Orthorhombic Ta3MoRh2Co2 from first principles

Ta3MoRh2Co2 was derived from Mo2RhCo (Pmmm) by replacing 75% of the Mo by Ta in an ordered pattern.

How was it computed?
We optimised the atoms and lattice with plane-wave PBEsol, keeping the symmetry. For comparison we relaxed it with the machine-learned potential PET-OMat-S and r2SCAN.

Computing times, on virtual CPUs of a shared AMD EPYC server
Method | k-points | One run
PBEsol | 8×8×8 | 84 s on 1 CPU
r2SCAN | 8×8×8 | 70 s on 1 CPU
PET-OMat-S | n/a | under 1 s on 1 CPU
One run is the wall time to compute the 8-atom cell from scratch, at fixed geometry with those k-points, plus any analysis of its bands, orbitals and charges, which differs between methods.

PBEsol: This metal's shear constants change too much with the k-mesh or smearing to give. The properties listed below are for a state with no moment on Co. The density of states is a broadened average over interpolated bands, and can be 20% or more from the value at the Fermi level itself.

Where are the atoms?
The crystal is orthorhombic (Fmm2). Its primitive cell in extended XYZ format, in Å:
8
Lattice="-2.7705 3.7266 0 -2.7705 -3.7266 0 2.7705 0 5.5305" pbc="T T T"
Co -1.385 1.863 5.515
Co -1.385 -1.863 5.515
Ta 0 0 1.258
Ta -2.771 0 1.418
Ta 0 0 4.191
Mo -2.771 0 4.199
Rh -1.385 -1.863 2.778
Rh -1.385 1.863 2.778

What does the calculation predict?
Formation energy (eV/atom): PBEsol gives −0.248, PET-OMat-S gives −0.228, r2SCAN gives −0.181
Volume per atom (Å³): PBEsol gives 14.27, PET-OMat-S gives 14.78, r2SCAN gives 14.49
Bulk modulus (GPa): PBEsol gives 258
Density of states within 0.4 eV of E_F (states/eV per atom): PBEsol gives 0.84, r2SCAN gives 0.78

It has no band gap in PBEsol, and the states at the Fermi level are mainly Ta d and Co d.

What is known of its stability?
At 0 K, PBEsol finds no imaginary vibration at the zone centre, though PET-OMat-S finds almost no stiffness against one strain. Its PBEsol energy of mixing from Mo2RhCo and Ta2RhCo in the Pmmm structure is −10 meV/atom.